Relaxed structures: Cu7Al

One point defect at a time was put into Cu7Al: Cu-on-Al antisite; Cu vacancy (next to 2 Al and 10 Cu); Al-on-Cu antisite (next to 2 Al and 10 Cu). The perfect cell has 32 atoms. Its lattice was held, and the atoms relaxed.

A neutral Cu-on-Al antisite in Cu7Al (Fm-3m), 32-atom cell, relaxed in r2SCAN:
{"group": "Pm-3m", "cell": {"a": 7.224}, "sites": [["Al", "3d", 0, 0, 0.5], ["Cu", "1a", 0, 0, 0], ["Cu", "1b", 0.5, 0.5, 0.5], ["Cu", "3c", 0, 0.5, 0.5], ["Cu", "12i", 0, 0.2504, 0.2504], ["Cu", "12j", 0.2513, 0.2513, 0.5]]}

A neutral Cu-on-Al antisite in Cu7Al (Fm-3m), 32-atom cell, relaxed in PBEsol:
{"group": "Pm-3m", "cell": {"a": 7.2}, "sites": [["Al", "3d", 0, 0, 0.5], ["Cu", "1a", 0, 0, 0], ["Cu", "1b", 0.5, 0.5, 0.5], ["Cu", "3c", 0, 0.5, 0.5], ["Cu", "12i", 0, 0.2504, 0.2504], ["Cu", "12j", 0.2514, 0.2514, 0.5]]}

A neutral Cu vacancy (next to 2 Al and 10 Cu) in Cu7Al (Fm-3m), 32-atom cell, relaxed in r2SCAN:
{"group": "Cmmm", "cell": {"a": 10.216, "b": 10.216, "c": 7.224}, "sites": [["Al", "4g", 0.244, 0.5, 0], ["Al", "4j", 0, 0.2504, 0.5], ["Cu", "2a", 0, 0, 0], ["Cu", "2c", 0, 0.5, 0.5], ["Cu", "2d", 0, 0, 0.5], ["Cu", "4e", 0.25, 0.25, 0], ["Cu", "4f", 0.25, 0.25, 0.5], ["Cu", "4h", 0.2499, 0.5, 0.5], ["Cu", "4i", 0, 0.2539, 0], ["Cu", "16r", 0.124, 0.3759, 0.2492], ["Cu", "16r", 0.1252, 0.1252, 0.2489]]}

A neutral Cu vacancy (next to 2 Al and 10 Cu) in Cu7Al (Fm-3m), 32-atom cell, relaxed in PBEsol:
{"group": "Cmmm", "cell": {"a": 10.182, "b": 10.182, "c": 7.2}, "sites": [["Al", "4g", 0.2428, 0.5, 0], ["Al", "4j", 0, 0.2502, 0.5], ["Cu", "2a", 0, 0, 0], ["Cu", "2c", 0, 0.5, 0.5], ["Cu", "2d", 0, 0, 0.5], ["Cu", "4e", 0.25, 0.25, 0], ["Cu", "4f", 0.25, 0.25, 0.5], ["Cu", "4h", 0.2499, 0.5, 0.5], ["Cu", "4i", 0, 0.254, 0], ["Cu", "16r", 0.1239, 0.3758, 0.2494], ["Cu", "16r", 0.1253, 0.1251, 0.2487]]}

A neutral Al-on-Cu antisite (next to 2 Al and 10 Cu) in Cu7Al (Fm-3m), 32-atom cell, relaxed in r2SCAN:
{"group": "Cmmm", "cell": {"a": 10.216, "b": 10.216, "c": 7.224}, "sites": [["Al", "2b", 0, 0.5, 0], ["Al", "4g", 0.2411, 0, 0], ["Al", "4j", 0, 0.2511, 0.5], ["Cu", "2a", 0, 0, 0], ["Cu", "2c", 0, 0.5, 0.5], ["Cu", "2d", 0, 0, 0.5], ["Cu", "4e", 0.25, 0.25, 0], ["Cu", "4f", 0.25, 0.25, 0.5], ["Cu", "4h", 0.2496, 0.5, 0.5], ["Cu", "4i", 0, 0.2488, 0], ["Cu", "16r", 0.1244, 0.1254, 0.2519], ["Cu", "16r", 0.1264, 0.3752, 0.249]]}

A neutral Al-on-Cu antisite (next to 2 Al and 10 Cu) in Cu7Al (Fm-3m), 32-atom cell, relaxed in PBEsol:
{"group": "Cmmm", "cell": {"a": 10.182, "b": 10.182, "c": 7.2}, "sites": [["Al", "2b", 0, 0.5, 0], ["Al", "4g", 0.2407, 0, 0], ["Al", "4j", 0, 0.2511, 0.5], ["Cu", "2a", 0, 0, 0], ["Cu", "2c", 0, 0.5, 0.5], ["Cu", "2d", 0, 0, 0.5], ["Cu", "4e", 0.25, 0.25, 0], ["Cu", "4f", 0.25, 0.25, 0.5], ["Cu", "4h", 0.2497, 0.5, 0.5], ["Cu", "4i", 0, 0.2488, 0], ["Cu", "16r", 0.1244, 0.1255, 0.2519], ["Cu", "16r", 0.1265, 0.3752, 0.2491]]}
